Crystal record: Ta4GaTe4S4 (F-43m)

The starting structure is a calculated one, made by putting other elements into a structure from the Materials Project or the Crystallography Open Database and relaxing it with the learned potential PET-OMat.

Method
Structure relaxed by r2SCAN in our DFT code. Relaxed separately: the hybrid HSE06 (our DFT code) and PBEsol (our DFT code).

Computing times, on virtual CPUs of a shared AMD EPYC server
Method | k-points | One run
r2SCAN (our DFT code) | 5×5×5 | 52 s on 1 CPU
r2SCAN (VASP) | 5×5×5 | not given
PBEsol (our DFT code) | 5×5×5 | 30 s on 1 CPU
MS-B86bl (VASP) | 5×5×5 | not given
r2SCAN+rVV10+SOC (our DFT code) | 5×5×5 | 67 s on 2 CPUs
HISS+SOC (our DFT code) | 5×5×5 | 4.8 min on 16 CPUs
HSE06 (our DFT code) | 5×5×5 | 57 s on 8 CPUs
One run is the wall time to compute the 13-atom cell from scratch, at fixed geometry with those k-points, plus any analysis of its bands, orbitals and charges, which differs between methods.

The formation energy's elemental references include the S8 molecule. HSE06 tends to make a metal's bands too wide and its moments too large, so a GGA is often nearer to measurement. The density of states is a broadened average over interpolated bands, and can be 20% or more from the value at the Fermi level itself. A review of the runs doubts the density of states from r2SCAN (our DFT code) and HSE06 (our DFT code), as the cell's symmetry or starting geometry may have kept it from a lower structure.

Properties
Method | Formation energy (eV/atom) | Volume per atom (Å³) | Density of states within 0.4 eV of E_F (states/eV per atom) | Highest phonon at Γ (cm⁻¹)
r2SCAN | −0.821 | 24.86 | 0.61 | n/a
HSE06 | −0.825 | 24.65 | 0.58 | 403
PBEsol | −0.728 | 24.13 | 0.60 | 389

It has no band gap in r2SCAN, and the states at the Fermi level are mainly Ta d. It has none in HISS+SOC or HSE06 either. The hybrid HISS+SOC in our DFT code disagrees on the density of states within 0.4 eV of E_F, giving 0.42 states/eV per atom.

Stability
At 0 K, PBEsol finds it unstable, with imaginary vibration at the zone centre (down to 116i cm⁻¹).

Structure
The crystal is cubic (F-43m). Its primitive cell in extended XYZ format, in Å:
13
Lattice="-3.8513 -3.8513 5.4465 0 -7.7025 0 3.8513 -3.8513 5.4465" pbc="T T T"
S 0 -9.59 4.112
S 1.887 -7.703 6.781
S 0 -5.815 4.112
S -1.887 -7.703 6.781
Ga 0 0 0
Te 0 -9.792 9.415
Te -1.762 -11.554 6.924
Te 0 -13.315 9.415
Te 1.762 -11.554 6.924
Ta 0 -6.219 6.496
Ta -1.484 -7.703 4.397
Ta 0 -9.186 6.496
Ta 1.484 -7.703 4.397